Relaxed structures: LaYRhCu

Films of LaYRhCu with (110) faces were cut to different thicknesses. Each has the bulk's composition, and bare surfaces. The in-plane lattice was held at the bulk's, and all atoms relaxed.

LaYRhCu (F-43m), relaxed in PBEsol:
{"group": "F-43m", "cell": {"a": 6.973}, "sites": [["Cu", "4d", 0.25, 0.25, 0.75], ["La", "4a", 0, 0, 0], ["Rh", "4c", 0.25, 0.25, 0.25], ["Y", "4b", 0, 0, 0.5]]}

LaYRhCu (F-43m), relaxed in r2SCAN+SOC:
{"group": "F-43m", "cell": {"a": 7.058}, "sites": [["Cu", "4d", 0.25, 0.25, 0.75], ["La", "4a", 0, 0, 0], ["Rh", "4c", 0.25, 0.25, 0.25], ["Y", "4b", 0, 0, 0.5]]}

The (110) surface of LaYRhCu (F-43m), 4.9 Å film, relaxed in r2SCAN:
8
Lattice="7.058 0 0 0 4.9907 0 0 0 15.4634" pbc="T T F"
La 3.531 2.495 6.243
Y 7.025 2.495 6.514
Cu 1.565 0 6.836
Rh 5.525 0 7.15
Rh 1.996 2.495 8.314
Cu 5.094 2.495 8.627
Y 3.496 0 8.949
La 0.002 0 9.22

The (110) surface of LaYRhCu (F-43m), 4.9 Å film, relaxed in PBEsol:
8
Lattice="6.9731 0 0 0 4.9307 0 0 0 15.4634" pbc="T T F"
La 3.496 2.465 6.255
Y 6.944 2.465 6.517
Cu 1.555 0 6.852
Rh 5.438 0 7.122
Rh 1.952 2.465 8.342
Cu 5.042 2.465 8.612
Y 3.457 0 8.946
La 0.009 0 9.208

The (110) surface of LaYRhCu (F-43m), 4.9 Å film, relaxed in r2SCAN+SOC:
8
Lattice="7.0577 0 0 0 4.9906 0 0 0 15.4634" pbc="T T F"
La 3.532 2.495 6.244
Y 7.025 2.495 6.514
Cu 1.566 0 6.838
Rh 5.521 0 7.147
Rh 1.992 2.495 8.316
Cu 5.095 2.495 8.626
Y 3.496 0 8.95
La 0.004 0 9.22

The (110) surface of LaYRhCu (F-43m), 7.4 Å film, relaxed in r2SCAN:
12
Lattice="7.058 0 0 0 4.9907 0 0 0 17.9269" pbc="T T F"
La 3.588 2.495 6.317
Cu 1.688 0 6.643
Y 0.018 2.495 6.574
Rh 5.382 0 6.811
Y 3.476 0 8.963
La 7.01 0 8.963
Rh 1.874 2.495 8.963
Cu 5.107 2.495 8.963
Rh 5.382 0 11.116
Cu 1.688 0 11.284
Y 0.018 2.495 11.353
La 3.588 2.495 11.61

The (110) surface of LaYRhCu (F-43m), 7.4 Å film, relaxed in PBEsol:
12
Lattice="6.9731 0 0 0 4.9307 0 0 0 17.9269" pbc="T T F"
La 3.545 2.465 6.35
Y 0.014 2.465 6.595
Cu 1.678 0 6.667
Rh 5.3 0 6.825
Y 3.438 0 8.963
La 6.941 0 8.963
Rh 1.848 2.465 8.963
Cu 5.051 2.465 8.963
Rh 5.3 0 11.101
Cu 1.678 0 11.26
Y 0.014 2.465 11.331
La 3.545 2.465 11.576

The (110) surface of LaYRhCu (F-43m), 7.4 Å film, relaxed in r2SCAN+SOC:
12
Lattice="7.0577 0 0 0 4.9906 0 0 0 17.9269" pbc="T T F"
La 3.587 2.495 6.318
Cu 1.689 0 6.644
Y 0.018 2.495 6.571
Rh 5.38 0 6.809
Y 3.478 0 8.963
La 7.011 0 8.963
Rh 1.871 2.495 8.963
Cu 5.11 2.495 8.963
Rh 5.38 0 11.118
Cu 1.689 0 11.283
Y 0.018 2.495 11.356
La 3.587 2.495 11.609

The (110) surface of LaYRhCu (F-43m), 9.9 Å film, relaxed in r2SCAN:
16
Lattice="7.058 0 0 0 4.9907 0 0 0 20.3903" pbc="T T F"
La 3.578 2.495 6.152
Y 0.014 2.495 6.454
Cu 1.617 0 6.692
Rh 5.472 0 6.931
Rh 1.914 2.495 8.455
Cu 5.143 2.495 8.591
Y 3.476 0 8.86
La 7.017 0 9.091
La 3.488 2.495 11.299
Y 7.005 2.495 11.53
Cu 1.614 0 11.799
Rh 5.443 0 11.935
Rh 1.943 2.495 13.459
Cu 5.146 2.495 13.698
Y 3.543 0 13.937
La 0.049 0 14.238

The (110) surface of LaYRhCu (F-43m), 9.9 Å film, relaxed in PBEsol:
16
Lattice="6.9731 0 0 0 4.9307 0 0 0 20.3903" pbc="T T F"
La 3.534 2.465 6.212
Y 0.011 2.465 6.488
Cu 1.612 0 6.755
Rh 5.382 0 6.958
Rh 1.876 2.465 8.503
Cu 5.092 2.465 8.615
Y 3.441 0 8.913
La 6.943 0 9.112
La 3.457 2.465 11.278
Y 6.928 2.465 11.478
Cu 1.606 0 11.775
Rh 5.362 0 11.887
Rh 1.896 2.465 13.432
Cu 5.099 2.465 13.636
Y 3.498 0 13.902
La 0.048 0 14.178

The (110) surface of LaYRhCu (F-43m), 9.9 Å film, relaxed in r2SCAN+SOC:
16
Lattice="7.0577 0 0 0 4.9906 0 0 0 20.3903" pbc="T T F"
La 3.579 2.495 6.154
Y 0.015 2.495 6.456
Cu 1.619 0 6.694
Rh 5.469 0 6.928
Rh 1.911 2.495 8.465
Cu 5.143 2.495 8.592
Y 3.477 0 8.862
La 7.018 0 9.092
La 3.489 2.495 11.298
Y 7.006 2.495 11.528
Cu 1.615 0 11.798
Rh 5.439 0 11.925
Rh 1.94 2.495 13.462
Cu 5.148 2.495 13.696
Y 3.544 0 13.934
La 0.05 0 14.236

The (110) surface of LaYRhCu (F-43m), 12.3 Å film, relaxed in r2SCAN:
20
Lattice="7.058 0 0 0 4.9907 0 0 0 22.8537" pbc="T T F"
La 3.605 2.495 6.195
Y 0.043 2.495 6.486
Cu 1.689 0 6.646
Rh 5.459 0 6.856
Rh 1.922 2.495 8.579
Cu 5.138 2.495 8.716
Y 3.512 0 8.895
La 7.038 0 8.979
Cu 1.718 0 11.427
Rh 5.214 0 11.427
La 3.444 2.495 11.427
Y 6.917 2.495 11.427
La 7.038 0 13.875
Y 3.512 0 13.959
Cu 5.138 2.495 14.137
Rh 1.922 2.495 14.275
Rh 5.459 0 15.998
Cu 1.689 0 16.208
Y 0.043 2.495 16.368
La 3.605 2.495 16.659

The (110) surface of LaYRhCu (F-43m), 12.3 Å film, relaxed in PBEsol:
20
Lattice="6.9731 0 0 0 4.9307 0 0 0 22.8537" pbc="T T F"
La 3.558 2.465 6.253
Y 0.031 2.465 6.529
Cu 1.671 0 6.712
Rh 5.373 0 6.896
Rh 1.897 2.465 8.605
Cu 5.084 2.465 8.743
Y 3.475 0 8.931
La 6.965 0 9.018
Cu 1.714 0 11.427
Rh 5.15 0 11.427
La 3.408 2.465 11.427
Y 6.838 2.465 11.427
La 6.965 0 13.835
Y 3.475 0 13.923
Cu 5.084 2.465 14.111
Rh 1.897 2.465 14.249
Rh 5.373 0 15.958
Cu 1.671 0 16.142
Y 0.031 2.465 16.325
La 3.558 2.465 16.601

The (110) surface of LaYRhCu (F-43m), 12.3 Å film, relaxed in r2SCAN+SOC:
20
Lattice="7.0577 0 0 0 4.9906 0 0 0 22.8537" pbc="T T F"
La 3.605 2.495 6.195
Y 0.042 2.495 6.488
Cu 1.69 0 6.648
Rh 5.455 0 6.854
Rh 1.916 2.495 8.59
Cu 5.139 2.495 8.716
Y 3.512 0 8.895
La 7.038 0 8.981
Cu 1.723 0 11.427
Rh 5.216 0 11.427
La 3.448 2.495 11.427
Y 6.923 2.495 11.427
La 7.038 0 13.873
Y 3.512 0 13.958
Cu 5.139 2.495 14.138
Rh 1.916 2.495 14.264
Rh 5.455 0 15.999
Cu 1.69 0 16.206
Y 0.042 2.495 16.366
La 3.605 2.495 16.658
